Relaxed structures from a DFT study of Pt on Ge's site in Ge (Fd-3m)

They can include metastable forms and reference structures, such as a clean host or a free molecule. Learned potentials proposed many of the starting structures, and made any amorphous part.

A periodic cell (Ge127Pt, charge -2), relaxed in r2SCAN:
128
Lattice="11.353 -11.353 0 11.353 0 11.353 0 -11.353 11.353" pbc="T T T"
Ge 10.715 -9.322 2.046
Ge 7.816 -6.397 2.109
Ge 4.973 -3.55 2.123
Ge 2.119 -0.639 2.169
Ge 9.252 -10.641 3.532
Ge 6.401 -7.803 3.543
Ge 12.111 -13.474 3.565
Ge 3.553 -4.957 3.551
Ge 10.653 -12.072 4.965
Ge 7.82 -9.232 4.96
Ge 13.498 -9.23 4.966
Ge 4.972 -6.389 4.959
Ge 10.657 -6.41 4.957
Ge 2.129 -3.555 4.983
Ge 7.816 -3.557 4.958
Ge 4.993 -0.713 4.995
Ge 12.067 -16.32 6.385
Ge 9.228 -13.477 6.394
Ge 14.91 -13.488 6.389
Ge 6.386 -10.644 6.381
Ge 12.068 -10.643 6.385
Ge 3.551 -7.801 6.383
Ge 9.226 -7.806 6.383
Ge 6.387 -4.966 6.378
Ge 10.646 -14.909 7.811
Ge 7.801 -12.062 7.814
Ge 13.489 -12.067 7.807
Ge 4.964 -9.23 7.806
Ge 10.65 -9.224 7.808
Ge 16.325 -9.222 7.81
Ge 2.121 -6.385 7.793
Ge 7.807 -6.384 7.804
Ge 13.484 -6.369 7.816
Ge 4.969 -3.557 7.813
Ge 10.653 -3.536 7.811
Ge 7.79 -0.706 7.782
Ge 12.073 -19.164 9.206
Ge 9.228 -16.326 9.233
Ge 14.9 -16.335 9.219
Ge 6.372 -13.47 9.24
Ge 12.068 -13.487 9.225
Ge 17.747 -13.483 9.215
Ge 3.519 -10.63 9.235
Ge 9.223 -10.636 9.228
Ge 14.907 -10.645 9.226
Ge 6.381 -7.804 9.217
Ge 12.061 -7.795 9.227
Ge 9.223 -4.954 9.217
Ge 10.643 -17.768 10.64
Ge 7.803 -14.903 10.644
Ge 13.485 -14.916 10.646
Ge 10.646 -12.066 10.644
Ge 16.332 -12.066 10.646
Ge 7.8 -9.22 10.649
Ge 13.487 -9.221 10.643
Ge 19.171 -9.217 10.636
Ge 10.646 -6.369 10.647
Ge 16.316 -6.37 10.645
Ge 7.824 -3.529 10.65
Ge 10.664 -0.548 10.625
Ge 4.935 -12.06 10.659
Ge 2.009 -9.293 10.651
Ge 4.953 -6.408 10.65
Ge 13.475 -3.49 10.665
Ge 14.85 -19.215 12.034
Ge 20.625 -13.416 12.026
Pt 12.107 -22.069 12.072
Ge 9.253 -19.194 12.087
Ge 6.391 -16.321 12.069
Ge 12.06 -16.341 12.058
Ge 17.738 -16.318 12.053
Ge 3.532 -13.451 12.128
Ge 9.222 -13.482 12.063
Ge 14.905 -13.487 12.056
Ge 6.373 -10.64 12.062
Ge 12.063 -10.639 12.06
Ge 17.752 -10.639 12.057
Ge 9.223 -7.794 12.059
Ge 14.901 -7.796 12.062
Ge 12.062 -4.94 12.063
Ge 13.482 -17.77 13.478
Ge 10.646 -14.914 13.479
Ge 16.322 -14.909 13.484
Ge 7.799 -12.063 13.482
Ge 13.487 -12.066 13.479
Ge 19.175 -12.064 13.48
Ge 4.942 -9.234 13.488
Ge 10.644 -9.219 13.482
Ge 16.329 -9.223 13.479
Ge 7.807 -6.373 13.483
Ge 13.483 -6.372 13.481
Ge 10.661 -3.495 13.479
Ge 14.935 -22.031 14.944
Ge 12.055 -19.206 14.873
Ge 17.73 -19.155 14.884
Ge 9.228 -16.34 14.895
Ge 14.898 -16.336 14.892
Ge 20.588 -16.29 14.882
Ge 6.385 -13.488 14.904
Ge 12.061 -13.486 14.895
Ge 17.746 -13.483 14.892
Ge 9.22 -10.641 14.895
Ge 14.904 -10.64 14.896
Ge 12.064 -7.794 14.896
Ge 16.323 -17.742 16.326
Ge 13.485 -14.911 16.314
Ge 19.163 -14.898 16.326
Ge 10.644 -12.064 16.316
Ge 16.326 -12.067 16.316
Ge 7.798 -9.218 16.311
Ge 13.484 -9.221 16.317
Ge 10.643 -6.367 16.309
Ge 17.743 -21.992 17.738
Ge 14.896 -19.153 17.749
Ge 20.575 -19.146 17.716
Ge 12.058 -16.318 17.734
Ge 17.74 -16.317 17.744
Ge 9.222 -13.484 17.735
Ge 14.898 -13.482 17.731
Ge 12.057 -10.636 17.734
Ge 10.63 -9.21 19.143
Ge 19.163 -17.742 19.162
Ge 16.319 -14.895 19.164
Ge 13.483 -12.061 19.153
Ge 20.545 -21.995 20.53
Ge 17.735 -19.15 20.585
Ge 14.884 -16.285 20.597
Ge 12.039 -13.426 20.598

A periodic cell (Ge127Pt, charge -1, atomic moments summing to 0.6 μB), relaxed in r2SCAN:
128
Lattice="11.353 -11.353 0 11.353 0 11.353 0 -11.353 11.353" pbc="T T T"
Ge 10.69 -9.27 2.047
Ge 7.805 -6.386 2.125
Ge 4.973 -3.551 2.129
Ge 2.093 -0.67 2.086
Ge 12.089 -13.472 3.538
Ge 9.248 -10.634 3.519
Ge 6.395 -7.808 3.549
Ge 3.552 -4.965 3.551
Ge 10.65 -12.063 4.949
Ge 13.482 -9.229 4.949
Ge 7.818 -9.232 4.961
Ge 4.969 -6.391 4.966
Ge 10.65 -6.397 4.961
Ge 2.127 -3.546 4.966
Ge 7.811 -3.549 4.967
Ge 4.969 -0.705 4.966
Ge 12.068 -16.319 6.386
Ge 9.232 -13.475 6.384
Ge 14.906 -13.483 6.381
Ge 6.388 -10.642 6.387
Ge 12.064 -10.643 6.378
Ge 3.553 -7.803 6.396
Ge 9.228 -7.809 6.38
Ge 6.388 -4.968 6.383
Ge 10.647 -14.901 7.805
Ge 7.808 -12.06 7.807
Ge 13.483 -12.064 7.801
Ge 4.968 -9.227 7.815
Ge 10.648 -9.227 7.805
Ge 16.32 -9.225 7.805
Ge 2.126 -6.382 7.804
Ge 7.81 -6.388 7.8
Ge 13.479 -6.383 7.805
Ge 4.97 -3.548 7.804
Ge 10.648 -3.544 7.814
Ge 7.802 -0.705 7.803
Ge 12.082 -19.164 9.235
Ge 9.228 -16.317 9.231
Ge 14.908 -16.325 9.221
Ge 6.383 -13.472 9.232
Ge 12.068 -13.483 9.226
Ge 17.745 -13.484 9.221
Ge 9.225 -10.639 9.229
Ge 14.903 -10.648 9.225
Ge 6.389 -7.803 9.222
Ge 12.059 -7.801 9.227
Ge 9.223 -4.965 9.22
Ge 3.524 -10.625 9.253
Ge 10.643 -17.749 10.641
Ge 7.804 -14.898 10.647
Ge 13.488 -14.907 10.646
Ge 10.649 -12.062 10.647
Ge 16.325 -12.067 10.646
Ge 13.483 -9.224 10.644
Ge 19.168 -9.222 10.642
Ge 4.977 -6.385 10.645
Ge 10.642 -6.38 10.648
Ge 16.316 -6.381 10.647
Ge 7.806 -3.552 10.643
Ge 4.95 -12.061 10.652
Ge 2.078 -9.242 10.7
Ge 7.805 -9.222 10.65
Ge 13.48 -3.525 10.653
Ge 10.66 -0.654 10.698
Pt 12.074 -22.007 12.053
Ge 9.232 -19.165 12.074
Ge 14.897 -19.16 12.051
Ge 6.389 -16.321 12.066
Ge 12.063 -16.327 12.062
Ge 17.739 -16.316 12.066
Ge 3.545 -13.476 12.092
Ge 9.226 -13.48 12.067
Ge 14.904 -13.485 12.067
Ge 20.58 -13.475 12.05
Ge 6.379 -10.642 12.065
Ge 12.065 -10.64 12.07
Ge 17.747 -10.643 12.062
Ge 9.222 -7.798 12.068
Ge 14.901 -7.805 12.067
Ge 12.061 -4.956 12.065
Ge 13.486 -17.747 13.483
Ge 10.647 -14.905 13.484
Ge 16.323 -14.904 13.492
Ge 7.803 -12.06 13.485
Ge 13.485 -12.064 13.489
Ge 19.166 -12.066 13.483
Ge 4.952 -9.226 13.484
Ge 10.642 -9.22 13.489
Ge 16.325 -9.227 13.484
Ge 7.802 -6.38 13.49
Ge 13.481 -6.382 13.484
Ge 10.646 -3.529 13.484
Ge 14.894 -22.02 14.892
Ge 12.053 -19.181 14.872
Ge 17.732 -19.159 14.9
Ge 9.227 -16.328 14.901
Ge 14.898 -16.322 14.906
Ge 20.581 -16.311 14.901
Ge 6.386 -13.484 14.905
Ge 12.062 -13.482 14.907
Ge 17.741 -13.479 14.905
Ge 9.223 -10.642 14.907
Ge 14.902 -10.64 14.909
Ge 12.064 -7.801 14.907
Ge 16.319 -17.74 16.328
Ge 13.485 -14.9 16.329
Ge 19.159 -14.899 16.327
Ge 10.645 -12.061 16.329
Ge 16.321 -12.064 16.329
Ge 7.802 -9.219 16.325
Ge 13.483 -9.222 16.331
Ge 10.641 -6.382 16.326
Ge 17.739 -21.999 17.739
Ge 14.893 -19.163 17.737
Ge 20.579 -19.159 17.748
Ge 12.059 -16.318 17.738
Ge 17.738 -16.318 17.749
Ge 9.224 -13.483 17.746
Ge 14.896 -13.476 17.753
Ge 12.062 -10.641 17.752
Ge 19.159 -17.739 19.169
Ge 16.318 -14.897 19.17
Ge 13.479 -12.058 19.18
Ge 10.643 -9.223 19.176
Ge 20.582 -22.013 20.587
Ge 17.735 -19.159 20.584
Ge 14.89 -16.312 20.585
Ge 12.043 -13.453 20.607

A periodic cell (Ge53Pt), relaxed in HSE06:
54
Lattice="8.5147 -8.5147 0 8.5147 0 8.5147 0 -8.5147 8.5147" pbc="T T T"
Ge 7.856 -6.464 2.007
Ge 2.061 -0.648 2.006
Ge 4.968 -3.546 2.123
Ge 9.226 -10.62 3.486
Ge 6.401 -7.801 3.49
Ge 3.547 -4.965 3.542
Ge 7.807 -9.221 4.916
Ge 4.98 -6.386 4.94
Ge 10.642 -6.389 4.923
Ge 2.124 -3.54 4.945
Ge 7.81 -3.549 4.955
Ge 4.959 -0.708 4.95
Ge 9.287 -13.491 6.439
Ge 6.406 -10.627 6.366
Ge 12.051 -10.636 6.368
Ge 9.223 -7.807 6.354
Ge 3.553 -7.738 6.431
Ge 6.395 -4.976 6.368
Ge 7.835 -12.039 7.781
Ge 4.995 -9.197 7.777
Ge 10.636 -9.216 7.785
Ge 7.814 -6.393 7.784
Ge 13.453 -6.404 7.784
Ge 4.961 -3.554 7.753
Ge 10.622 -3.571 7.787
Ge 2.241 -6.299 7.981
Ge 7.693 -0.797 8.027
Pt 9.228 -16.314 9.018
Ge 6.392 -13.483 9.144
Ge 3.549 -10.634 9.143
Ge 9.232 -10.627 9.236
Ge 6.403 -7.797 9.235
Ge 12.047 -7.813 9.235
Ge 9.216 -4.981 9.236
Ge 12.158 -13.387 9.264
Ge 14.791 -10.752 9.271
Ge 10.662 -12.031 10.653
Ge 7.821 -9.207 10.655
Ge 13.448 -9.244 10.656
Ge 5 -6.366 10.652
Ge 10.63 -6.399 10.654
Ge 7.786 -3.579 10.657
Ge 12.043 -16.318 12
Ge 9.228 -13.508 11.997
Ge 14.923 -13.505 12.125
Ge 6.39 -10.641 12.057
Ge 12.038 -10.621 12.126
Ge 9.226 -7.803 12.115
Ge 13.484 -12.06 13.491
Ge 10.633 -9.198 13.563
Ge 7.826 -6.401 13.563
Ge 12.047 -13.493 14.879
Ge 14.91 -16.367 14.958
Ge 9.181 -10.619 14.965

A periodic cell (Ge53Pt, charge -1, net moment 1 μB), relaxed in HSE06:
54
Lattice="8.5147 -8.5147 0 8.5147 0 8.5147 0 -8.5147 8.5147" pbc="T T T"
Ge 7.89 -6.505 2.083
Ge 4.96 -3.54 2.11
Ge 2.015 -0.586 2.082
Ge 9.222 -10.611 3.52
Ge 6.389 -7.796 3.529
Ge 3.544 -4.953 3.547
Ge 4.971 -6.376 4.947
Ge 2.118 -3.53 4.949
Ge 7.792 -9.221 4.951
Ge 10.642 -6.374 4.956
Ge 7.8 -3.545 4.955
Ge 4.952 -0.704 4.954
Ge 9.283 -13.472 6.418
Ge 6.387 -10.633 6.393
Ge 12.056 -10.641 6.385
Ge 9.216 -7.798 6.381
Ge 3.556 -7.734 6.409
Ge 6.375 -4.956 6.385
Ge 7.824 -12.053 7.795
Ge 4.97 -9.193 7.791
Ge 10.635 -9.218 7.799
Ge 7.798 -6.378 7.799
Ge 13.463 -6.397 7.794
Ge 4.958 -3.542 7.798
Ge 10.614 -3.542 7.798
Ge 2.192 -6.334 7.908
Ge 7.734 -0.737 7.941
Pt 9.225 -16.302 9.064
Ge 6.421 -13.519 9.19
Ge 12.108 -13.426 9.232
Ge 14.837 -10.687 9.235
Ge 3.5 -10.588 9.19
Ge 9.224 -10.632 9.243
Ge 6.385 -7.79 9.243
Ge 12.048 -7.804 9.242
Ge 9.209 -4.962 9.243
Ge 10.653 -12.05 10.652
Ge 7.809 -9.206 10.656
Ge 13.462 -9.235 10.655
Ge 4.971 -6.359 10.654
Ge 10.626 -6.387 10.656
Ge 7.781 -3.544 10.654
Ge 12.041 -16.31 12.042
Ge 9.216 -13.502 12.034
Ge 14.913 -13.489 12.107
Ge 6.376 -10.64 12.061
Ge 12.035 -10.621 12.108
Ge 9.218 -7.796 12.111
Ge 13.475 -12.054 13.49
Ge 10.63 -9.202 13.549
Ge 7.811 -6.385 13.55
Ge 14.887 -16.362 14.931
Ge 12.049 -13.474 14.907
Ge 9.165 -10.627 14.941

A periodic cell (Ge53Pt, charge -2), relaxed in HSE06:
54
Lattice="8.5147 -8.5147 0 8.5147 0 8.5147 0 -8.5147 8.5147" pbc="T T T"
Ge 4.957 -3.542 2.087
Ge 7.94 -6.552 2.186
Ge 1.987 -0.519 2.187
Ge 3.547 -4.95 3.548
Ge 9.229 -10.606 3.559
Ge 6.382 -7.798 3.573
Ge 7.782 -9.234 4.988
Ge 4.958 -6.378 4.957
Ge 10.66 -6.354 4.997
Ge 2.115 -3.54 4.954
Ge 7.798 -3.545 4.952
Ge 4.957 -0.71 4.951
Ge 9.28 -13.487 6.39
Ge 6.372 -10.652 6.424
Ge 12.069 -10.657 6.391
Ge 9.219 -7.795 6.398
Ge 3.543 -7.746 6.379
Ge 6.36 -4.944 6.393
Ge 7.822 -12.09 7.8
Ge 4.938 -9.197 7.796
Ge 10.644 -9.227 7.803
Ge 2.101 -6.431 7.847
Ge 7.791 -6.368 7.805
Ge 13.499 -6.397 7.794
Ge 4.958 -3.542 7.842
Ge 10.613 -3.501 7.802
Ge 7.808 -0.652 7.836
Pt 9.211 -16.318 9.159
Ge 6.467 -13.569 9.244
Ge 12.043 -13.496 9.167
Ge 9.224 -10.652 9.238
Ge 14.907 -10.612 9.165
Ge 3.454 -10.538 9.246
Ge 6.369 -7.791 9.238
Ge 12.066 -7.802 9.236
Ge 9.211 -4.941 9.238
Ge 10.649 -12.093 10.635
Ge 7.801 -9.216 10.641
Ge 13.503 -9.229 10.636
Ge 4.938 -6.36 10.639
Ge 10.633 -6.378 10.641
Ge 7.791 -3.493 10.633
Ge 12.058 -16.302 12.092
Ge 9.216 -13.498 12.077
Ge 14.908 -13.467 12.057
Ge 6.371 -10.65 12.057
Ge 12.048 -10.633 12.058
Ge 9.217 -7.797 12.082
Ge 13.477 -12.051 13.474
Ge 10.638 -9.22 13.502
Ge 7.797 -6.371 13.5
Ge 14.885 -16.362 14.882
Ge 12.07 -13.448 14.943
Ge 9.155 -10.626 14.9

A periodic cell (Ge53Pt, charge +2), relaxed in HSE06:
54
Lattice="8.5147 -8.5147 0 8.5147 0 8.5147 0 -8.5147 8.5147" pbc="T T T"
Ge 2.188 -0.732 2.146
Ge 7.756 -6.36 2.15
Ge 4.973 -3.549 2.18
Ge 9.2 -10.647 3.546
Ge 6.364 -7.841 3.557
Ge 3.536 -4.983 3.553
Ge 7.815 -9.215 4.969
Ge 4.948 -6.368 4.996
Ge 10.647 -6.393 4.972
Ge 2.153 -3.557 4.983
Ge 7.789 -3.54 4.984
Ge 4.993 -0.73 4.991
Ge 9.193 -13.502 6.397
Ge 6.403 -10.649 6.369
Ge 12.06 -10.633 6.399
Ge 3.552 -7.875 6.39
Ge 9.231 -7.805 6.389
Ge 6.4 -4.979 6.401
Ge 7.82 -12.044 7.799
Ge 5.014 -9.231 7.801
Ge 10.64 -9.22 7.801
Ge 2.12 -6.434 7.833
Ge 7.822 -6.39 7.802
Ge 13.45 -6.38 7.801
Ge 10.645 -3.568 7.802
Ge 4.972 -3.548 7.782
Ge 7.822 -0.671 7.824
Ge 6.37 -13.46 9.169
Ge 12.074 -13.49 9.23
Ge 3.58 -10.663 9.169
Ge 9.238 -10.643 9.227
Ge 14.904 -10.636 9.232
Ge 6.412 -7.806 9.229
Ge 12.052 -7.805 9.228
Ge 9.225 -4.968 9.229
Pt 9.224 -16.323 9.307
Ge 10.657 -12.062 10.623
Ge 7.825 -9.225 10.633
Ge 13.466 -9.227 10.625
Ge 4.999 -6.381 10.624
Ge 10.639 -6.388 10.633
Ge 7.808 -3.548 10.624
Ge 12.098 -16.277 12.068
Ge 9.266 -13.475 12.06
Ge 14.905 -13.464 12.06
Ge 12.078 -10.661 12.059
Ge 6.41 -10.627 12.066
Ge 9.232 -7.807 12.057
Ge 10.649 -9.232 13.449
Ge 7.817 -6.38 13.449
Ge 13.49 -12.063 13.477
Ge 14.909 -16.251 14.899
Ge 12.062 -13.474 14.885
Ge 9.275 -10.628 14.908

A periodic cell (Ge53Pt), relaxed in DD-RSH-CAM:
54
Lattice="8.5147 -8.5147 0 8.5147 0 8.5147 0 -8.5147 8.5147" pbc="T T T"
Ge 7.86 -6.466 1.997
Ge 2.059 -0.644 1.996
Ge 4.968 -3.546 2.123
Ge 9.23 -10.616 3.48
Ge 6.405 -7.797 3.483
Ge 3.547 -4.965 3.542
Ge 7.807 -9.22 4.912
Ge 4.98 -6.39 4.939
Ge 10.641 -6.39 4.919
Ge 2.121 -3.54 4.944
Ge 4.96 -0.705 4.95
Ge 7.813 -3.549 4.955
Ge 9.294 -13.495 6.443
Ge 6.407 -10.626 6.365
Ge 12.049 -10.635 6.365
Ge 9.223 -7.807 6.353
Ge 3.549 -7.731 6.435
Ge 6.397 -4.978 6.364
Ge 4.961 -3.555 7.747
Ge 7.836 -12.04 7.779
Ge 4.994 -9.196 7.775
Ge 10.635 -9.216 7.785
Ge 7.814 -6.394 7.785
Ge 13.454 -6.405 7.783
Ge 10.621 -3.57 7.786
Ge 2.238 -6.301 7.992
Ge 7.694 -0.797 8.036
Pt 9.227 -16.315 9.017
Ge 6.392 -13.482 9.145
Ge 3.549 -10.634 9.144
Ge 9.232 -10.627 9.236
Ge 6.402 -7.797 9.235
Ge 12.048 -7.813 9.236
Ge 9.216 -4.981 9.236
Ge 12.16 -13.384 9.266
Ge 14.788 -10.756 9.273
Ge 10.662 -12.03 10.655
Ge 7.822 -9.206 10.655
Ge 13.448 -9.244 10.659
Ge 5 -6.366 10.654
Ge 10.63 -6.4 10.654
Ge 7.787 -3.58 10.659
Ge 12.039 -16.322 11.994
Ge 9.224 -13.512 11.991
Ge 14.926 -13.508 12.129
Ge 6.39 -10.641 12.057
Ge 12.035 -10.618 12.13
Ge 9.226 -7.803 12.116
Ge 13.484 -12.06 13.491
Ge 10.632 -9.196 13.57
Ge 7.829 -6.403 13.57
Ge 12.046 -13.494 14.878
Ge 14.914 -16.373 14.962
Ge 9.175 -10.615 14.97

A periodic cell (Ge53Pt, charge -1, net moment 1 μB), relaxed in DD-RSH-CAM:
54
Lattice="8.5147 -8.5147 0 8.5147 0 8.5147 0 -8.5147 8.5147" pbc="T T T"
Ge 7.893 -6.508 2.073
Ge 4.96 -3.54 2.109
Ge 2.012 -0.583 2.072
Ge 9.225 -10.606 3.515
Ge 6.393 -7.793 3.524
Ge 3.544 -4.953 3.547
Ge 7.792 -9.222 4.948
Ge 4.971 -6.378 4.946
Ge 2.116 -3.53 4.948
Ge 10.642 -6.374 4.954
Ge 7.802 -3.545 4.954
Ge 4.952 -0.702 4.953
Ge 9.289 -13.475 6.423
Ge 6.387 -10.633 6.393
Ge 12.055 -10.64 6.382
Ge 9.215 -7.798 6.379
Ge 3.553 -7.729 6.413
Ge 6.376 -4.957 6.383
Ge 7.825 -12.055 7.794
Ge 4.968 -9.192 7.79
Ge 10.635 -9.217 7.799
Ge 7.799 -6.378 7.799
Ge 13.465 -6.398 7.793
Ge 4.958 -3.542 7.796
Ge 10.614 -3.541 7.798
Ge 2.189 -6.337 7.918
Ge 7.737 -0.735 7.95
Pt 9.224 -16.302 9.063
Ge 6.421 -13.519 9.192
Ge 12.108 -13.425 9.233
Ge 14.836 -10.689 9.236
Ge 3.5 -10.587 9.192
Ge 9.224 -10.632 9.244
Ge 6.385 -7.79 9.243
Ge 12.049 -7.804 9.242
Ge 9.209 -4.962 9.243
Ge 10.652 -12.051 10.654
Ge 7.81 -9.206 10.657
Ge 13.463 -9.235 10.657
Ge 4.971 -6.36 10.655
Ge 10.625 -6.388 10.656
Ge 7.782 -3.544 10.656
Ge 12.037 -16.314 12.037
Ge 9.212 -13.506 12.03
Ge 14.916 -13.492 12.109
Ge 6.376 -10.64 12.061
Ge 12.032 -10.619 12.109
Ge 9.218 -7.796 12.113
Ge 13.476 -12.054 13.488
Ge 10.629 -9.201 13.555
Ge 7.813 -6.386 13.556
Ge 14.89 -16.367 14.934
Ge 12.049 -13.473 14.907
Ge 9.16 -10.624 14.945

A periodic cell (Ge53Pt, charge -2), relaxed in DD-RSH-CAM:
54
Lattice="8.5147 -8.5147 0 8.5147 0 8.5147 0 -8.5147 8.5147" pbc="T T T"
Ge 4.957 -3.543 2.081
Ge 7.942 -6.554 2.183
Ge 1.986 -0.517 2.184
Ge 3.548 -4.949 3.546
Ge 9.231 -10.604 3.556
Ge 6.383 -7.797 3.571
Ge 4.957 -0.712 4.95
Ge 7.78 -9.236 4.988
Ge 4.957 -6.377 4.956
Ge 10.662 -6.352 4.998
Ge 2.115 -3.541 4.952
Ge 7.797 -3.545 4.951
Ge 9.284 -13.489 6.393
Ge 6.37 -10.653 6.426
Ge 12.07 -10.659 6.391
Ge 9.218 -7.795 6.395
Ge 3.54 -7.742 6.381
Ge 6.359 -4.942 6.393
Ge 7.822 -12.092 7.801
Ge 4.936 -9.196 7.796
Ge 10.644 -9.227 7.802
Ge 7.791 -6.368 7.804
Ge 13.501 -6.398 7.795
Ge 4.958 -3.542 7.847
Ge 10.612 -3.498 7.803
Ge 7.815 -0.644 7.841
Ge 2.094 -6.438 7.853
Pt 9.211 -16.319 9.164
Ge 6.47 -13.573 9.247
Ge 12.038 -13.501 9.163
Ge 9.224 -10.652 9.238
Ge 14.911 -10.608 9.161
Ge 3.451 -10.535 9.249
Ge 6.368 -7.791 9.238
Ge 12.067 -7.802 9.236
Ge 9.21 -4.941 9.238
Ge 10.65 -12.095 10.633
Ge 7.802 -9.215 10.641
Ge 13.505 -9.23 10.635
Ge 4.936 -6.359 10.638
Ge 10.632 -6.379 10.641
Ge 7.791 -3.49 10.632
Ge 12.056 -16.302 12.091
Ge 9.215 -13.5 12.075
Ge 14.91 -13.467 12.055
Ge 6.37 -10.651 12.054
Ge 12.047 -10.631 12.056
Ge 9.217 -7.797 12.085
Ge 13.477 -12.051 13.472
Ge 10.638 -9.221 13.506
Ge 7.797 -6.37 13.504
Ge 14.886 -16.366 14.882
Ge 12.071 -13.446 14.946
Ge 9.151 -10.624 14.901

A periodic cell (Ge53Pt, charge +2), relaxed in DD-RSH-CAM:
54
Lattice="8.5147 -8.5147 0 8.5147 0 8.5147 0 -8.5147 8.5147" pbc="T T T"
Ge 7.723 -6.408 2.128
Ge 2.206 -0.681 2.11
Ge 4.972 -3.547 2.176
Ge 9.224 -10.612 3.521
Ge 6.338 -7.844 3.561
Ge 3.535 -4.977 3.555
Ge 7.814 -9.209 4.958
Ge 4.937 -6.364 5.007
Ge 10.644 -6.399 4.96
Ge 2.14 -3.54 4.972
Ge 7.801 -3.55 4.977
Ge 5 -0.727 4.997
Ge 9.247 -13.53 6.416
Ge 6.431 -10.667 6.362
Ge 12.061 -10.633 6.392
Ge 3.575 -7.897 6.385
Ge 9.229 -7.805 6.383
Ge 6.401 -4.976 6.397
Ge 7.838 -12.071 7.798
Ge 5.041 -9.246 7.799
Ge 10.634 -9.225 7.801
Ge 7.827 -6.384 7.804
Ge 13.425 -6.368 7.797
Ge 4.972 -3.544 7.783
Ge 10.629 -3.547 7.803
Ge 2.169 -6.47 7.857
Ge 7.783 -0.637 7.857
Ge 6.361 -13.465 9.167
Ge 12.098 -13.499 9.224
Ge 3.585 -10.657 9.167
Ge 9.244 -10.661 9.227
Ge 14.884 -10.629 9.231
Ge 6.429 -7.811 9.229
Ge 12.036 -7.801 9.226
Ge 9.219 -4.953 9.233
Pt 9.22 -16.31 9.287
Ge 10.657 -12.092 10.625
Ge 7.837 -9.234 10.64
Ge 13.438 -9.23 10.635
Ge 5.025 -6.377 10.633
Ge 10.629 -6.38 10.642
Ge 7.806 -3.521 10.631
Ge 9.238 -13.508 12.035
Ge 12.115 -16.273 12.065
Ge 14.926 -13.456 12.067
Ge 12.059 -10.677 12.062
Ge 6.41 -10.63 12.067
Ge 9.234 -7.809 12.066
Ge 13.49 -12.065 13.483
Ge 10.64 -9.243 13.466
Ge 7.831 -6.373 13.468
Ge 14.893 -16.234 14.897
Ge 12.035 -13.462 14.877
Ge 9.231 -10.601 14.931
